Relaxed structures: ZnS

In ZnS, a fraction x of the Zn atoms was replaced by Mg. Every composition used one cell of 8 atoms with 4 of these sites, and the atoms and the lattice relaxed.

MgZn3S4 (P-43m), relaxed in PBE (VASP):
{"group": "P-43m", "cell": {"a": 5.508}, "sites": [["Mg", "1a", 0, 0, 0], ["S", "4e", 0.2557, 0.2557, 0.7443], ["Zn", "3c", 0, 0.5, 0.5]]}

MgZnS2 (P-4m2), relaxed in PBE (VASP):
{"group": "P-4m2", "cell": {"a": 3.934, "c": 5.581}, "sites": [["Mg", "1c", 0.5, 0.5, 0.5], ["S", "2g", 0, 0.5, 0.2386], ["Zn", "1a", 0, 0, 0]]}

Mg3ZnS4 (P-43m), relaxed in PBE (VASP):
{"group": "P-43m", "cell": {"a": 5.631}, "sites": [["Mg", "3d", 0, 0, 0.5], ["S", "4e", 0.2557, 0.2557, 0.2557], ["Zn", "1b", 0.5, 0.5, 0.5]]}
